Computed properties of BaLiSeF (P4/nmm)

This crystal was built from SrCuSeF (P4/nmm) by replacing Cu by Li, then replacing Sr by Ba.

Method
The geometry is from PBEsol (VASP, 520 eV cutoff) under symmetry constraints. Values from the hybrid HSE06 (VASP), the machine-learned potential PET-MAD-S 1.6 and r2SCAN (VASP) follow a separate relaxation.

Computing times, on virtual CPUs of a shared Intel Xeon server
Method | k-points | One run
PBEsol (VASP) | 7×7×3 | 2 min on 1 CPU
r2SCAN (VASP) | 7×7×3 | 4.3 min on 1 CPU
r2SCAN-L (VASP) | 7×7×3 | 5 min on 1 CPU
DD-PBE0 (VASP) | 4×4×2 | 1.8 min on 8 CPUs
HSE06 (VASP) | 4×4×2 | 2.1 min on 16 CPUs
PET-MAD-S 1.6 | n/a | under 1 s on 1 CPU
One run is the wall time to compute the 8-atom cell from scratch, at fixed geometry with those k-points, plus any analysis of its bands, orbitals and charges, which differs between methods. One run of DD-PBE0 (VASP) leaves out the run for its permittivity. Semilocal runs correct the energies, forces and stresses of HSE06 (VASP) for a coarse k-mesh, and a single run's time leaves them out.

The HSE06 k-mesh is coarse, which can put its gap about 0.05 eV off.

Properties
Property | PBEsol | HSE06 | PET-MAD-S 1.6 | r2SCAN
Band gap (eV) | 3.13 | 4.14 | n/a | 3.69
Formation energy (eV/atom) | −2.499 | −2.648 | −2.761 | −2.758
Volume per atom (Å³) | 20.82 | 21.48 | 21.64 | 21.50
Mean static permittivity | 11.1 | n/a | n/a | n/a
Bulk modulus (GPa) | 45 | n/a | 42 | n/a
Harmonic-mean electron mass (m_e) | 0.614 | 0.588 | n/a | 0.622
Harmonic-mean hole mass (m_e) | 0.82 | 0.87 | n/a | 0.94
Mean electronic permittivity | 4.29 | n/a | n/a | n/a
Shear modulus (GPa) | 26 | n/a | 26 | n/a
Debye temperature from elasticity (K) | 281 | n/a | 279 | n/a
Highest TO phonon at Γ (cm⁻¹) | 402 | n/a | 396 | n/a

In PBEsol the gap is direct; the valence edge is mainly Se p.

Stability
At 0 K, PBEsol finds no imaginary vibration at the zone centre.

Structure
The crystal is tetragonal (P4/nmm). Its primitive cell in fractional coordinates:
a, b, c = 4.25, 4.25, 9.22 Å; α, β, γ = 90°, 90°, 90°
F 0 0 0.5
F 0.5 0.5 0.5
Li 0 0 0
Li 0.5 0.5 0
Se 0.5 0 0.8417
Se 0 0.5 0.1583
Ba 0.5 0 0.3355
Ba 0 0.5 0.6645

Ba has 4 F at 2.61 Å.